Relaxed structures: Y2InN3

One point defect at a time was put into Y2InN3: N vacancy (next to 4 In and 2 Y); Y-on-In antisite; In interstitial. The perfect cell has 30 atoms. Its lattice was held, and the atoms relaxed.

A neutral N vacancy (next to 4 In and 2 Y) in Y2InN3 (I4/mmm), 30-atom cell, relaxed in PBEsol (Quantum ESPRESSO):
{"group": "I4/m", "cell": {"a": 7.615, "c": 14.295}, "sites": [["In", "2a", 0, 0, 0], ["In", "8h", 0.0999, 0.6989, 0.5], ["N", "4e", 0, 0, 0.1729], ["N", "8h", 0.0836, 0.7048, 0], ["N", "16i", 0.0986, 0.7011, 0.3328], ["Y", "4e", 0, 0, 0.3336], ["Y", "16i", 0.1001, 0.7003, 0.163]]}

A neutral Y-on-In antisite in Y2InN3 (I4/mmm), 30-atom cell, relaxed in PBEsol (Quantum ESPRESSO):
{"group": "I4/m", "cell": {"a": 7.615, "c": 14.295}, "sites": [["In", "8h", 0.0953, 0.6988, 0.5], ["N", "2b", 0, 0, 0.5], ["N", "4e", 0, 0, 0.1652], ["N", "8h", 0.0999, 0.6991, 0], ["N", "16i", 0.1, 0.7006, 0.3322], ["Y", "2a", 0, 0, 0], ["Y", "4e", 0, 0, 0.3372], ["Y", "16i", 0.101, 0.6989, 0.1645]]}

A neutral In interstitial in Y2InN3 (I4/mmm), 30-atom cell, relaxed in PBEsol (Quantum ESPRESSO):
31
Lattice="3.4055 6.811 0 6.811 -3.4055 0 -1.7028 5.1083 -7.1474" pbc="T T T"
In 1.806 4.839 -7.076
N 6.593 6.965 -7.089
In 5.042 8.482 -7.119
N 3.652 10.219 -7.107
In 1.69 9.573 -6.59
N 5.14 1.714 -4.842
Y 3.455 3.415 -4.793
Y 6.834 3.479 -4.832
Y 3.369 6.824 -4.833
Y 0.137 3.482 -4.676
N 5.098 5.146 -4.686
N 1.752 5.167 -4.742
N 5.051 8.537 -4.73
Y 6.67 6.87 -4.622
N 1.674 8.694 -4.594
N 3.434 3.226 -2.552
Y 1.566 1.626 -2.471
Y 5.251 1.645 -2.525
N 6.822 3.369 -2.461
N 6.868 -0.022 -2.418
Y 8.465 5.099 -2.355
N 3.356 6.753 -2.406
N 3.373 -0.011 -2.304
Y 5.086 5.035 -2.315
Y 1.74 5.096 -2.315
In 3.418 2.342 -0.557
In 6.707 -3.138 -0.071
N 5.329 1.55 -0.059
N 5.107 -1.704 0
In 6.878 0.032 -0.028
N 1.454 1.7 -0.041
